Monoclinic CoNi2Ge4 from first principles

CoNi2Ge4 was modelled from CoPt2Ge4 (C2/m) by replacing Pt by Ni.

Structure relaxed by r2SCAN in the program VASP. Relaxed separately: PBEsol (GPAW) and the machine-learned potential MACE-MPA-0.

Computing times, on virtual CPUs of a shared AMD EPYC server
Method | k-points | One run
r2SCAN (VASP) | 12×7×12 | not given
PBEsol (GPAW) | 12×7×12 | 5.8 min on 8 CPUs
MACE-MPA-0 | n/a | under 1 s on 1 CPU
One run is the wall time to compute the 7-atom cell from scratch, at fixed geometry with those k-points, plus any analysis of its bands, orbitals and charges, which differs between methods.

The properties listed below are for a state with no moment on Co or Ni. The density of states is a broadened average over interpolated bands, and can be 20% or more from the value at the Fermi level itself.

The crystal is monoclinic (C2/m). Its primitive cell in POSCAR format:
CoNi2Ge4
1.0
0 3.089 0
-2.6834 0 5.352
5.8882 -1.5445 0.0806
Co Ge Ni
1 4 2
Direct
0 0 0
0.0897 0.4406 0.1794
0.9103 0.5594 0.8206
0.3584 0.0403 0.7168
0.6416 0.9597 0.2832
0.2523 0.3073 0.5046
0.7477 0.6927 0.4954

Property | Method and value
Formation energy (eV/atom) | r2SCAN gives −0.101, PBEsol gives −0.253, MACE-MPA-0 gives −0.181
Volume per atom (Å³) | r2SCAN gives 14.00, PBEsol gives 13.81, MACE-MPA-0 gives 14.49
Bulk modulus (GPa) | MACE-MPA-0 gives 111
Density of states at E_F (states/eV per atom) | r2SCAN gives 0.35, PBEsol gives 0.37

It has no band gap in r2SCAN, and the states at the Fermi level are mainly Co d and Ni d.

At 0 K, MACE-MPA-0 finds no imaginary vibration in a supercell of 14 atoms.